Cubic NiPd2In from first principles

This crystal was built from AgCu2Sn (F-43m; itself made from Cu3Sn by substitution) by replacing Cu by Au, then replacing Sn by In, then replacing Au by Pd, then replacing Ag by Ni.

Method
VASP relaxed the cell in PBEsol, with PBE PAW potentials (Ni, Pd, In_d), a 450 eV cutoff, Gaussian smearing of 0.1 eV. A copy was also relaxed with the machine-learned potential PET-OMat-S.

Computing times, on virtual CPUs of a shared server
Method | k-points | One run
PBEsol (VASP) | 11×11×11 | 45 s on 1 CPU
PET-OMat-S | n/a | under 1 s on 1 CPU
One run is the wall time to compute the 4-atom cell from scratch, at fixed geometry with those k-points, plus any analysis of its bands, orbitals and charges, which differs between methods.

A machine-learned potential finds that this structure, once disturbed, distorts and gains at least 37 meV per atom. The density of states is a broadened average over interpolated bands, and can be 20% or more from the value at the Fermi level itself. The properties listed below are for a state with no moment on Ni. The Fermi velocity is from interpolated bands, which at times puts it 10 to 20% too low.

Properties
Method | Formation energy (eV/atom) | Volume per atom (Å³) | Density of states at E_F (states/eV per atom) | Mean Fermi velocity (10⁵ m/s)
PBEsol | −0.257 | 14.74 | 0.53 | 5.1
PET-OMat-S | −0.250 | 15.44 | n/a | n/a

It has no band gap in PBEsol, and the states at the Fermi level are mainly Ni d and Pd d.

Stability
At 0 K, PET-OMat-S finds it unstable against strain.

Structure
The crystal is cubic, F-43m (No. 216), with a = 6.178 Å. Its sites are Pd 4b (0, 0, 1/2), 4d (1/4, 1/4, 3/4); Ni 4c (1/4, 1/4, 1/4); In 4a (0, 0, 0).